Relaxed structures from a DFT study of Mo on Ge's site in Ge (Fd-3m); neutral

They can include metastable forms, forms that only their symmetry keeps from distorting, and reference structures, such as a clean host or a free molecule. Many lattices were held, and may come from another functional.

A supercell with the defect (63 Ge and 1 Mo atoms, net moment 2 μB), relaxed in r2SCAN:
64
Lattice="0 0 11.3609 0 -11.3609 0 11.3609 0 0" pbc="T T T"
Mo 0.71 -10.653 0.713
Ge 6.39 -10.651 0.712
Ge 3.56 -7.801 0.712
Ge 9.22 -7.801 0.713
Ge 0.71 -4.971 0.712
Ge 6.391 -4.972 0.713
Ge 3.562 -2.142 0.713
Ge 9.218 -2.142 0.713
Ge 4.971 -9.231 2.133
Ge 2.13 -6.39 2.132
Ge 7.805 -6.384 2.136
Ge 4.978 -3.557 2.137
Ge 10.651 -3.551 2.132
Ge 7.809 -0.71 2.132
Ge 10.632 -9.213 2.152
Ge 2.152 -0.729 2.152
Ge 3.563 -10.652 3.565
Ge 9.219 -10.651 3.563
Ge 0.71 -7.8 3.564
Ge 6.389 -7.811 3.552
Ge 3.55 -4.973 3.552
Ge 9.232 -4.969 3.553
Ge 0.711 -2.141 3.563
Ge 6.393 -2.13 3.553
Ge 2.13 -9.231 4.973
Ge 7.804 -9.228 4.98
Ge 4.971 -6.391 4.973
Ge 10.648 -6.384 4.981
Ge 2.134 -3.557 4.98
Ge 7.811 -3.551 4.973
Ge 4.978 -0.714 4.981
Ge 10.651 -0.71 4.972
Ge 0.71 -10.651 6.392
Ge 6.391 -10.651 6.394
Ge 3.55 -7.811 6.391
Ge 9.231 -7.811 6.395
Ge 0.71 -4.97 6.394
Ge 6.391 -4.97 6.393
Ge 3.55 -2.13 6.396
Ge 9.232 -2.13 6.391
Ge 4.977 -9.228 7.807
Ge 10.651 -9.232 7.813
Ge 2.134 -6.384 7.807
Ge 7.81 -6.39 7.813
Ge 4.971 -3.551 7.813
Ge 10.648 -3.557 7.807
Ge 2.129 -0.71 7.813
Ge 7.804 -0.714 7.807
Ge 3.561 -10.651 9.222
Ge 9.219 -10.651 9.223
Ge 0.71 -7.801 9.222
Ge 6.392 -7.811 9.234
Ge 3.55 -4.969 9.234
Ge 9.231 -4.972 9.234
Ge 0.709 -2.14 9.224
Ge 6.388 -2.13 9.234
Ge 2.148 -9.214 10.635
Ge 10.629 -0.73 10.636
Ge 7.81 -9.231 10.654
Ge 4.976 -6.385 10.651
Ge 10.651 -6.391 10.654
Ge 2.13 -3.55 10.654
Ge 7.803 -3.558 10.65
Ge 4.97 -0.71 10.654

A supercell with the defect (215 Ge and 1 Mo atoms, net moment 2 μB), relaxed in r2SCAN:
216
Lattice="0 0 17.0413 0 -17.0413 0 17.0413 0 0" pbc="T T T"
Mo 0.711 -16.332 0.709
Ge 6.39 -16.332 0.709
Ge 12.073 -16.332 0.709
Ge 3.563 -13.48 0.708
Ge 9.231 -13.492 0.709
Ge 14.9 -13.48 0.711
Ge 0.711 -10.653 0.709
Ge 6.397 -10.646 0.711
Ge 12.066 -10.646 0.707
Ge 3.551 -7.811 0.709
Ge 9.231 -7.811 0.709
Ge 14.912 -7.811 0.709
Ge 0.711 -4.97 0.709
Ge 6.397 -4.977 0.707
Ge 12.066 -4.977 0.711
Ge 3.563 -2.143 0.711
Ge 9.231 -2.131 0.709
Ge 14.9 -2.143 0.708
Ge 4.97 -14.91 2.132
Ge 10.65 -14.911 2.13
Ge 16.312 -14.891 2.15
Ge 2.13 -12.07 2.132
Ge 7.811 -12.07 2.131
Ge 13.48 -12.06 2.133
Ge 4.97 -9.229 2.131
Ge 10.648 -9.228 2.132
Ge 16.331 -9.23 2.13
Ge 2.129 -6.39 2.13
Ge 7.812 -6.392 2.132
Ge 13.49 -6.391 2.131
Ge 4.98 -3.56 2.133
Ge 16.33 -3.55 2.132
Ge 10.649 -3.55 2.131
Ge 2.148 -0.728 2.15
Ge 7.81 -0.709 2.13
Ge 13.49 -0.71 2.132
Ge 9.231 -16.332 3.55
Ge 6.392 -13.492 3.55
Ge 12.07 -13.491 3.55
Ge 3.551 -10.651 3.55
Ge 14.912 -10.65 3.55
Ge 0.711 -7.811 3.55
Ge 3.551 -4.973 3.55
Ge 14.912 -4.971 3.55
Ge 6.393 -2.131 3.55
Ge 12.071 -2.131 3.55
Ge 3.563 -16.333 3.562
Ge 14.9 -16.331 3.562
Ge 0.709 -13.48 3.562
Ge 9.231 -10.651 3.55
Ge 6.391 -7.812 3.55
Ge 12.071 -7.811 3.55
Ge 9.232 -4.971 3.55
Ge 0.712 -2.143 3.562
Ge 2.13 -14.91 4.972
Ge 7.811 -14.91 4.971
Ge 13.48 -14.908 4.981
Ge 4.969 -12.071 4.971
Ge 10.65 -12.069 4.972
Ge 16.328 -12.06 4.981
Ge 2.13 -9.229 4.971
Ge 7.81 -9.23 4.972
Ge 13.49 -9.23 4.972
Ge 4.97 -6.39 4.972
Ge 10.65 -6.39 4.972
Ge 16.33 -6.391 4.971
Ge 2.132 -3.56 4.981
Ge 7.81 -3.55 4.972
Ge 13.491 -3.549 4.971
Ge 4.98 -0.712 4.981
Ge 10.649 -0.71 4.971
Ge 16.33 -0.71 4.972
Ge 0.711 -16.332 6.389
Ge 6.397 -16.33 6.396
Ge 12.066 -16.334 6.396
Ge 3.551 -13.492 6.39
Ge 9.231 -13.491 6.39
Ge 14.912 -13.491 6.392
Ge 6.391 -10.652 6.389
Ge 12.071 -10.651 6.39
Ge 0.713 -10.646 6.396
Ge 3.551 -7.812 6.39
Ge 9.231 -7.811 6.39
Ge 14.911 -7.811 6.39
Ge 0.709 -4.977 6.396
Ge 6.391 -4.971 6.39
Ge 12.072 -4.971 6.389
Ge 3.551 -2.131 6.392
Ge 9.232 -2.131 6.39
Ge 14.912 -2.131 6.39
Ge 4.97 -14.91 7.812
Ge 10.648 -14.909 7.814
Ge 16.331 -14.911 7.811
Ge 2.13 -12.07 7.812
Ge 7.81 -12.07 7.811
Ge 13.49 -12.069 7.812
Ge 4.97 -9.23 7.811
Ge 10.65 -9.23 7.811
Ge 16.329 -9.228 7.814
Ge 2.131 -6.392 7.814
Ge 7.81 -6.39 7.811
Ge 13.49 -6.39 7.811
Ge 4.97 -3.55 7.812
Ge 10.65 -3.55 7.811
Ge 16.33 -3.55 7.812
Ge 2.129 -0.709 7.811
Ge 7.812 -0.711 7.814
Ge 13.49 -0.71 7.812
Ge 3.551 -16.332 9.23
Ge 9.231 -16.332 9.23
Ge 14.912 -16.332 9.23
Ge 0.711 -13.492 9.23
Ge 6.391 -13.491 9.23
Ge 12.071 -13.491 9.23
Ge 3.551 -10.651 9.23
Ge 9.231 -10.651 9.23
Ge 14.911 -10.651 9.23
Ge 0.711 -7.811 9.23
Ge 6.391 -7.811 9.23
Ge 12.072 -7.811 9.23
Ge 3.551 -4.971 9.23
Ge 9.231 -4.971 9.23
Ge 14.911 -4.971 9.23
Ge 0.711 -2.131 9.23
Ge 6.391 -2.131 9.23
Ge 12.071 -2.131 9.23
Ge 7.812 -14.909 10.649
Ge 2.131 -9.228 10.649
Ge 16.329 -6.392 10.649
Ge 10.648 -0.711 10.649
Ge 2.129 -14.911 10.651
Ge 13.49 -14.91 10.651
Ge 4.97 -12.069 10.651
Ge 10.65 -12.07 10.652
Ge 16.33 -12.07 10.651
Ge 7.81 -9.23 10.651
Ge 13.49 -9.23 10.652
Ge 4.97 -6.39 10.652
Ge 10.65 -6.39 10.651
Ge 7.81 -3.55 10.652
Ge 13.49 -3.55 10.651
Ge 2.13 -3.55 10.651
Ge 4.97 -0.71 10.651
Ge 16.331 -0.709 10.651
Ge 0.711 -16.332 12.071
Ge 6.397 -16.334 12.065
Ge 12.066 -16.33 12.065
Ge 3.551 -13.491 12.068
Ge 9.232 -13.491 12.07
Ge 14.912 -13.492 12.07
Ge 6.391 -10.651 12.07
Ge 12.072 -10.652 12.071
Ge 0.709 -10.646 12.065
Ge 3.551 -7.811 12.07
Ge 9.231 -7.811 12.07
Ge 14.911 -7.812 12.07
Ge 0.713 -4.977 12.065
Ge 6.391 -4.971 12.071
Ge 12.071 -4.971 12.07
Ge 3.551 -2.131 12.07
Ge 9.231 -2.131 12.07
Ge 14.912 -2.131 12.068
Ge 4.98 -14.908 13.481
Ge 10.649 -14.91 13.492
Ge 16.33 -14.91 13.491
Ge 2.132 -12.06 13.481
Ge 7.81 -12.069 13.491
Ge 13.491 -12.071 13.492
Ge 4.97 -9.23 13.491
Ge 10.65 -9.23 13.491
Ge 16.33 -9.229 13.492
Ge 2.13 -6.391 13.492
Ge 7.81 -6.39 13.491
Ge 13.49 -6.39 13.491
Ge 10.65 -3.55 13.491
Ge 16.328 -3.56 13.481
Ge 4.969 -3.549 13.492
Ge 2.13 -0.71 13.491
Ge 7.811 -0.71 13.492
Ge 13.48 -0.712 13.481
Ge 3.563 -16.331 14.898
Ge 9.231 -16.332 14.91
Ge 14.9 -16.333 14.898
Ge 0.712 -13.48 14.898
Ge 6.393 -13.491 14.91
Ge 12.071 -13.492 14.91
Ge 9.232 -10.651 14.91
Ge 14.912 -10.651 14.91
Ge 3.551 -10.65 14.91
Ge 0.711 -7.811 14.91
Ge 6.391 -7.811 14.91
Ge 12.071 -7.812 14.91
Ge 3.551 -4.971 14.91
Ge 9.231 -4.971 14.91
Ge 14.912 -4.973 14.91
Ge 0.709 -2.143 14.898
Ge 6.392 -2.131 14.91
Ge 12.07 -2.131 14.91
Ge 2.148 -14.891 16.313
Ge 7.81 -14.911 16.333
Ge 13.49 -14.91 16.331
Ge 4.98 -12.06 16.33
Ge 10.649 -12.07 16.332
Ge 16.33 -12.07 16.331
Ge 2.129 -9.23 16.333
Ge 7.812 -9.228 16.331
Ge 13.49 -9.229 16.332
Ge 4.97 -6.391 16.332
Ge 10.648 -6.392 16.331
Ge 16.331 -6.39 16.333
Ge 2.13 -3.55 16.331
Ge 13.48 -3.56 16.33
Ge 7.811 -3.55 16.332
Ge 4.97 -0.71 16.331
Ge 10.65 -0.709 16.333
Ge 16.312 -0.728 16.313

A supercell with the defect (63 Ge and 1 Mo atoms, net moment 2 μB), relaxed in HSE06 with r2SCAN's correction to the forces for the k-mesh:
64
Lattice="0 0 11.3504 0 -11.3504 0 11.3504 0 0" pbc="T T T"
Mo 0.711 -10.644 0.707
Ge 6.384 -10.641 0.708
Ge 3.557 -7.793 0.71
Ge 9.213 -7.795 0.71
Ge 0.71 -4.966 0.708
Ge 6.386 -4.967 0.71
Ge 3.559 -2.141 0.708
Ge 9.211 -2.139 0.71
Ge 4.965 -9.221 2.129
Ge 2.125 -6.383 2.129
Ge 7.797 -6.377 2.132
Ge 4.972 -3.553 2.131
Ge 10.64 -3.547 2.128
Ge 7.801 -0.707 2.129
Ge 10.62 -9.201 2.151
Ge 2.15 -0.731 2.15
Ge 6.384 -7.805 3.546
Ge 3.548 -4.968 3.545
Ge 9.224 -4.966 3.546
Ge 6.387 -2.129 3.545
Ge 3.558 -10.64 3.557
Ge 9.212 -10.641 3.556
Ge 0.709 -7.793 3.557
Ge 0.708 -2.139 3.557
Ge 2.126 -9.221 4.967
Ge 7.796 -9.219 4.973
Ge 4.965 -6.384 4.966
Ge 10.638 -6.377 4.974
Ge 2.131 -3.552 4.972
Ge 7.802 -3.546 4.966
Ge 4.971 -0.712 4.973
Ge 10.639 -0.707 4.966
Ge 0.71 -10.642 6.383
Ge 6.386 -10.641 6.384
Ge 3.548 -7.805 6.382
Ge 9.223 -7.804 6.385
Ge 0.71 -4.966 6.384
Ge 6.385 -4.967 6.383
Ge 3.547 -2.129 6.385
Ge 9.224 -2.129 6.382
Ge 4.972 -9.219 7.798
Ge 10.64 -9.222 7.803
Ge 2.131 -6.378 7.798
Ge 7.802 -6.383 7.804
Ge 10.638 -3.553 7.797
Ge 4.965 -3.547 7.804
Ge 2.126 -0.708 7.803
Ge 7.796 -0.712 7.797
Ge 3.559 -10.643 9.209
Ge 9.211 -10.64 9.211
Ge 0.708 -7.793 9.211
Ge 6.387 -7.805 9.222
Ge 3.548 -4.966 9.222
Ge 9.224 -4.968 9.221
Ge 0.711 -2.141 9.209
Ge 6.384 -2.129 9.221
Ge 2.15 -9.2 10.619
Ge 7.802 -9.221 10.643
Ge 4.972 -6.378 10.639
Ge 10.639 -6.384 10.643
Ge 7.796 -3.553 10.638
Ge 2.127 -3.547 10.642
Ge 4.965 -0.708 10.642
Ge 10.619 -0.732 10.619

A supercell with the defect (63 Ge and 1 Mo atoms, net moment 2 μB), relaxed in PBEsol with r2SCAN's correction to the forces for the k-mesh:
64
Lattice="0 0 11.4023 0 -11.4023 0 11.4023 0 0" pbc="T T T"
Mo 0.711 -10.688 0.714
Ge 6.416 -10.692 0.709
Ge 3.572 -7.835 0.712
Ge 9.258 -7.833 0.709
Ge 0.715 -4.991 0.71
Ge 6.414 -4.989 0.714
Ge 3.571 -2.146 0.713
Ge 9.26 -2.148 0.712
Ge 4.989 -9.266 2.136
Ge 10.689 -9.263 2.14
Ge 2.138 -6.413 2.137
Ge 7.835 -6.409 2.142
Ge 4.992 -3.567 2.145
Ge 10.69 -3.565 2.136
Ge 2.137 -0.712 2.141
Ge 7.838 -0.713 2.136
Ge 3.573 -10.691 3.568
Ge 9.257 -10.693 3.57
Ge 0.716 -7.832 3.571
Ge 6.411 -7.84 3.562
Ge 3.562 -4.991 3.563
Ge 9.265 -4.986 3.562
Ge 0.713 -2.148 3.567
Ge 6.417 -2.136 3.563
Ge 2.138 -9.265 4.989
Ge 7.834 -9.26 4.993
Ge 4.988 -6.412 4.99
Ge 10.685 -6.409 4.994
Ge 2.14 -3.567 4.995
Ge 7.838 -3.562 4.99
Ge 4.992 -0.714 4.996
Ge 10.69 -0.713 4.988
Ge 0.715 -10.692 6.411
Ge 6.414 -10.689 6.413
Ge 3.562 -7.839 6.411
Ge 9.265 -7.84 6.416
Ge 0.712 -4.989 6.413
Ge 6.414 -4.989 6.413
Ge 3.564 -2.138 6.416
Ge 9.264 -2.136 6.411
Ge 4.992 -9.258 7.835
Ge 10.69 -9.266 7.837
Ge 2.14 -6.407 7.835
Ge 7.837 -6.412 7.84
Ge 4.988 -3.563 7.84
Ge 10.682 -3.568 7.834
Ge 2.136 -0.712 7.841
Ge 7.832 -0.714 7.836
Ge 3.571 -10.689 9.256
Ge 9.26 -10.691 9.255
Ge 0.713 -7.835 9.254
Ge 6.416 -7.839 9.266
Ge 3.564 -4.987 9.264
Ge 9.264 -4.992 9.266
Ge 0.711 -2.147 9.256
Ge 6.412 -2.138 9.264
Ge 2.137 -9.262 10.689
Ge 7.839 -9.265 10.689
Ge 4.992 -6.407 10.688
Ge 10.69 -6.414 10.689
Ge 2.137 -3.561 10.69
Ge 7.832 -3.567 10.688
Ge 4.986 -0.712 10.69
Ge 10.687 -0.713 10.691
